Trigonal CuBiSe2 from first principles

CuBiSe2 was built from CuBiTe2 (P3m1; itself made from MnSe by substitution) by replacing Te by Se.

PBEsol: plane-wave DFT (VASP), gave the structure
SevenNet-l3i5: machine-learned potential, relaxed for itself

Computing times, on virtual CPUs of a shared server
Method | k-points | One run
PBEsol (VASP) | 11×11×5 | 3.9 min on 1 CPU
r2SCAN (VASP) | 11×11×5 | 10 min on 2 CPUs
SevenNet-l3i5 | n/a | under 1 s on 1 CPU
One run is the wall time to compute the 4-atom cell from scratch, at fixed geometry with those k-points, plus any analysis of its bands, orbitals and charges, which differs between methods.

A machine-learned potential finds that this structure, once disturbed, distorts and gains at least 127 meV per atom. The density of states is a broadened average over interpolated bands, and can be 20% or more from the value at the Fermi level itself. The Fermi velocity is from interpolated bands, which at times puts it 10 to 20% too low.

Trigonal, P3m1 (No. 156), with a = 4.055 Å, c = 7.316 Å
Cu 1a (0, 0, 0.979)
Se 1b (1/3, 2/3, 0.927), 1a (0, 0, 0.310)
Bi 1b (1/3, 2/3, 0.537)

Formation energy (eV/atom): PBEsol gives −0.083, SevenNet-l3i5 gives −0.141
Volume per atom (Å³): PBEsol gives 26.04, SevenNet-l3i5 gives 27.73
Density of states at E_F (states/eV per atom): PBEsol gives 0.43
Mean Fermi velocity (10⁵ m/s): PBEsol gives 3.8

It has no band gap in PBEsol, and the states at the Fermi level are mainly Se p and Cu d. With 14×14×7 k-points in place of 11×11×5, PBEsol gives a mean Fermi velocity of 4.2 × 10⁵ m/s.

At 0 K, SevenNet-l3i5 finds a vibration that is very soft or unstable.